Hf2Zr2O (P4/mmm)

Hf2Zr2O was modelled from Hf2Zr2N (P4/mmm) by replacing N by O.

Method
r2SCAN: meta-GGA DFT (our DFT code), gave the structure
PBEsol: plane-wave DFT (our DFT code), relaxed for itself

Computing times, on virtual CPUs of a shared AMD EPYC server
Method | k-points | One run
r2SCAN (our DFT code) | 8×8×8 | 36 s on 1 CPU
r2SCAN (VASP) | 8×8×8 | not given
PBEsol (our DFT code) | 8×8×8 | 17 s on 1 CPU
SCAN (VASP) | 8×8×8 | not given
HSE06 (our DFT code) | 7×7×7 | 30 s on 4 CPUs
HISS (our DFT code) | 7×7×7 | 35 s on 4 CPUs
One run is the wall time to compute the 5-atom cell from scratch, at fixed geometry with those k-points, plus any analysis of its bands, orbitals and charges, which differs between methods.

The plasma energy is the unscreened one, from the bands' slopes on the Fermi surface, which was sampled on a fine grid of its own, and not on the k-mesh. It is not the plasmon's energy, which is shifted by transitions between bands. Among metals that have been measured, Drude fits to optical data mostly come within 10% of such values for simple and noble metals. They are up to about 40% lower for transition metals and their compounds, and lower still for strongly correlated ones. The mean over directions is a root mean square. Spin-orbit coupling can matter with Hf: in tests on metals with 5d elements, it lowered the plasma energy by 5% typically and 17% at most. The product ρλ of resistivity and mean free path follows from the Fermi surface alone, which was sampled on a fine grid of its own, and not on the k-mesh. It assumes one mean free path λ for all electrons, and gives neither ρ nor λ by itself. The smaller it is, the less resistivity a thin film's or wire's surfaces add. As a guide to real films it is rough: among metals that have been measured, fits to resistivity against thickness match it for some, and are larger for most, at times tenfold. The mean over directions is a harmonic one. Spin-orbit coupling can matter with Hf: in tests on W and Pt, it raised ρλ by 10 to 25%.

Properties
Formation energy (eV/atom): r2SCAN gives −1.144, PBEsol gives −1.127
Volume per atom (Å³): r2SCAN gives 18.50, PBEsol gives 17.94
Drude plasma energy (mean over directions), in eV: r2SCAN gives 4.72, PBEsol gives 4.86
Resistivity times mean free path, ρλ (mean over directions), in 10⁻¹⁶ Ω m²: r2SCAN gives 11.2, PBEsol gives 10.6

It has no band gap in r2SCAN, and the states at the Fermi level are mainly Zr d and Hf d. It has none in HSE06 or HISS either.

Stability
At 0 K, PBEsol finds no imaginary vibration in a supercell of 135 atoms, though the machine-learned potential SevenNet-0 finds it unstable, with imaginary vibration at the zone centre (down to 51i cm⁻¹).

Structure
Tetragonal, P4/mmm (No. 123), with a = 4.489 Å, c = 4.592 Å
O 1b (0, 0, 1/2)
Zr 1a (0, 0, 0), 1c (1/2, 1/2, 0)
Hf 2e (0, 1/2, 1/2)